Relaxed structures: Mg6RhPt

One point defect at a time was put into Mg6RhPt: Pt-on-Mg antisite (4-fold site); Rh vacancy; Mg-on-Rh antisite. The perfect cell has 32 atoms. Its lattice was held, and the atoms relaxed.

Mg6RhPt (C2/m), relaxed in PBEsol (VASP):
{"group": "C2/m", "cell": {"a": 6.239, "b": 6.239, "c": 8.24, "beta": 112.25}, "sites": [["Mg", "4i", 0.2471, 0, 0.4941], ["Mg", "8j", 0.1502, 0.25, 0.8006], ["Pt", "2b", 0, 0.5, 0], ["Rh", "2a", 0, 0, 0]]}

A neutral Pt-on-Mg antisite (4-fold site) in Mg6RhPt (C2/m), 32-atom cell, relaxed in PBEsol (VASP):
32
Lattice="2.2059 2.2059 -7.6271 0 -8.8237 0 -8.8237 0 0" pbc="T T T"
Pt -0.072 -4.414 -7.626
Rh -6.612 -2.181 -7.589
Pt -4.43 -0.005 -7.609
Pt 0.019 0.006 -7.592
Rh -6.622 2.181 -7.595
Mg -6.616 -4.413 -6.156
Mg -2.21 0.001 -6.152
Mg -4.349 -6.561 -6.109
Mg -0.064 -6.56 -6.104
Mg -4.35 -2.263 -6.106
Mg -0.06 -2.261 -6.101
Mg -6.613 0.003 -6.074
Pt -2.209 -4.416 -5.628
Mg -2.203 -2.274 -3.958
Mg -6.624 -6.589 -3.89
Mg -2.206 -6.548 -3.945
Mg -4.317 -4.407 -3.881
Mg -0.092 -4.411 -3.891
Mg -6.62 -2.236 -3.901
Mg -4.391 -0.014 -3.778
Mg -0.022 0.002 -3.794
Mg -4.408 -6.613 -1.58
Mg -0.001 -6.616 -1.479
Mg -6.622 -4.411 -1.539
Mg -2.199 -4.407 -1.481
Mg -4.409 -2.209 -1.494
Mg -0.003 -2.209 -1.536
Mg -6.625 -0.002 -1.517
Mg -2.201 -0.001 -1.526
Rh -4.411 -8.75 -0.016
Pt -6.544 -6.615 -0.01
Rh -4.414 -4.485 -0.006

A neutral Rh vacancy in Mg6RhPt (C2/m), 32-atom cell, relaxed in PBEsol (VASP):
{"group": "C2/m", "cell": {"a": 12.479, "b": 12.479, "c": 8.24, "beta": 112.25}, "sites": [["Mg", "4i", 0.1236, 0, 0.501], ["Mg", "4i", 0.1257, 0.5, 0.4958], ["Mg", "8j", 0.0743, 0.1233, 0.8056], ["Mg", "8j", 0.0746, 0.3749, 0.7983], ["Mg", "8j", 0.1255, 0.2483, 0.5021], ["Mg", "8j", 0.1722, 0.1234, 0.1952], ["Mg", "8j", 0.1752, 0.3747, 0.201], ["Pt", "4g", 0, 0.253, 0], ["Pt", "4i", 0.2472, 0.5, 0.0003], ["Rh", "2b", 0, 0.5, 0], ["Rh", "4e", 0.25, 0.25, 0]]}

A neutral Mg-on-Rh antisite in Mg6RhPt (C2/m), 32-atom cell, relaxed in PBEsol (VASP):
{"group": "C2/m", "cell": {"a": 12.479, "b": 12.479, "c": 8.24, "beta": 112.25}, "sites": [["Mg", "2a", 0, 0, 0], ["Mg", "4i", 0.121, 0.5, 0.4889], ["Mg", "4i", 0.1244, 0, 0.4923], ["Mg", "8j", 0.0756, 0.3764, 0.8047], ["Mg", "8j", 0.0782, 0.1321, 0.785], ["Mg", "8j", 0.124, 0.2514, 0.4957], ["Mg", "8j", 0.1732, 0.3756, 0.1974], ["Mg", "8j", 0.1861, 0.131, 0.2129], ["Pt", "4g", 0, 0.2425, 0], ["Pt", "4i", 0.2422, 0, 0.9964], ["Rh", "2b", 0, 0.5, 0], ["Rh", "4e", 0.25, 0.25, 0]]}
